Relaxed structures: HgIn

In strained HgIn, one In atom in 16 was replaced by Zn or Sn. All runs used one cell of 32 atoms, in which the atoms and the lattice normal to the strained plane relaxed.

HgIn (R-3m), under +2.4% of biaxial strain in the (0001) plane, relaxed in PBEsol:
{"group": "R-3m", "cell": {"a": 3.683, "c": 12.852}, "sites": [["Hg", "3a", 0, 0, 0], ["In", "3b", 0, 0, 0.5]]}

HgIn (R-3m), under +2.4% of biaxial strain in the (0001) plane, relaxed in r2SCAN+D3(BJ):
{"group": "R-3m", "cell": {"a": 3.683, "c": 12.874}, "sites": [["Hg", "3a", 0, 0, 0], ["In", "3b", 0, 0, 0.5]]}

Zn substituting for In in HgIn (R-3m), under +2.4% of biaxial strain in the (0001) plane, 1 in 16, relaxed in PBEsol:
{"group": "R-3m", "cell": {"a": 14.733, "c": 12.774}, "sites": [["Hg", "3a", 0, 0, 0], ["Hg", "9e", 0, 0.5, 0], ["Hg", "18f", 0, 0.2532, 0], ["Hg", "18h", 0.0774, 0.1549, 0.6625], ["In", "9d", 0, 0.5, 0.5], ["In", "18g", 0, 0.2463, 0.5], ["In", "18h", 0.0839, 0.1677, 0.1646], ["Zn", "3b", 0, 0, 0.5]]}

Zn substituting for In in HgIn (R-3m), under +2.4% of biaxial strain in the (0001) plane, 1 in 16, relaxed in r2SCAN+D3(BJ):
{"group": "R-3m", "cell": {"a": 14.733, "c": 12.802}, "sites": [["Hg", "3a", 0, 0, 0], ["Hg", "9e", 0, 0.5, 0], ["Hg", "18f", 0, 0.2524, 0], ["Hg", "18h", 0.0781, 0.1561, 0.662], ["In", "9d", 0, 0.5, 0.5], ["In", "18g", 0, 0.2471, 0.5], ["In", "18h", 0.0836, 0.1671, 0.1653], ["Zn", "3b", 0, 0, 0.5]]}

Sn substituting for In in HgIn (R-3m), under +2.4% of biaxial strain in the (0001) plane, 1 in 16, relaxed in PBEsol:
{"group": "R-3m", "cell": {"a": 14.733, "c": 12.813}, "sites": [["Hg", "3a", 0, 0, 0], ["Hg", "9e", 0, 0.5, 0], ["Hg", "18f", 0, 0.2499, 0], ["Hg", "18h", 0.0837, 0.1674, 0.6668], ["In", "9d", 0, 0.5, 0.5], ["In", "18g", 0, 0.2503, 0.5], ["In", "18h", 0.0836, 0.1671, 0.1672], ["Sn", "3b", 0, 0, 0.5]]}

Sn substituting for In in HgIn (R-3m), under +2.4% of biaxial strain in the (0001) plane, 1 in 16, relaxed in r2SCAN+D3(BJ):
{"group": "R-3m", "cell": {"a": 14.733, "c": 12.847}, "sites": [["Hg", "3a", 0, 0, 0], ["Hg", "9e", 0, 0.5, 0], ["Hg", "18f", 0, 0.2493, 0], ["Hg", "18h", 0.0838, 0.1677, 0.6665], ["In", "9d", 0, 0.5, 0.5], ["In", "18g", 0, 0.2509, 0.5], ["In", "18h", 0.0835, 0.167, 0.1676], ["Sn", "3b", 0, 0, 0.5]]}
